Computed properties of HfMo2N3 (P6322)

The starting structure is that of MoN (P6_3/mmc), with 1/3 of the Mo replaced by Hf in one ordered arrangement.

The geometry is from r2SCAN (our DFT code, 500 eV cutoff) under symmetry constraints. Single-point runs followed with the hybrid HSE06 (our DFT code). Values from PBEsol (our DFT code) follow a separate relaxation.

Computing times, on virtual CPUs of a shared AMD EPYC server
Method | k-points | One run
r2SCAN (our DFT code) | 8×8×6 | 83 s on 1 CPU
r2SCAN (VASP) | 8×8×6 | not given
PBEsol (our DFT code) | 8×8×6 | 54 s on 1 CPU
r2SCAN+SOC (our DFT code) | 8×8×6 | 1.9 min on 2 CPUs
rMS-RPBEl (VASP) | 8×8×6 | not given
HSE06 (our DFT code) | 8×8×6 | 2.1 min on 8 CPUs
HISS (our DFT code) | 8×8×6 | 2 min on 8 CPUs
One run is the wall time to compute the 12-atom cell from scratch, at fixed geometry with those k-points, plus any analysis of its bands, orbitals and charges, which differs between methods.

HSE06 tends to make a metal's bands too wide and its moments too large, so a GGA is often nearer to measurement. The density of states is a broadened average over interpolated bands, and can be 20% or more from the value at the Fermi level itself.

The crystal is hexagonal (P6322). Its primitive cell in fractional coordinates:
a, b, c = 5.055, 5.055, 5.738 Å; α, β, γ = 90°, 90°, 120°
N 0.3305 0.3305 0.5
N 0 0.3305 0
N 0 0.6695 0.5
N 0.6695 0.6695 0
N 0.6695 0 0.5
N 0.3305 0 0
Mo 0 0 0.25
Mo 0 0 0.75
Mo 0.6667 0.3333 0.25
Mo 0.3333 0.6667 0.75
Hf 0.6667 0.3333 0.75
Hf 0.3333 0.6667 0.25

At 0 K, PBEsol finds no imaginary vibration at the zone centre.

Property | Method and value
Formation energy (eV/atom) | r2SCAN gives −0.868, PBEsol gives −0.930
Volume per atom (Å³) | r2SCAN gives 10.58, PBEsol gives 10.38
Bulk modulus (GPa) | PBEsol gives 334
Density of states within 0.4 eV of E_F (states/eV per atom) | r2SCAN gives 0.40, HSE06 gives 0.33, PBEsol gives 0.40
Shear modulus (GPa) | PBEsol gives 183
Debye temperature from elasticity (K) | PBEsol gives 620

It has no band gap in r2SCAN, and the states at the Fermi level are mainly Mo d. It has none in HSE06 or HISS either.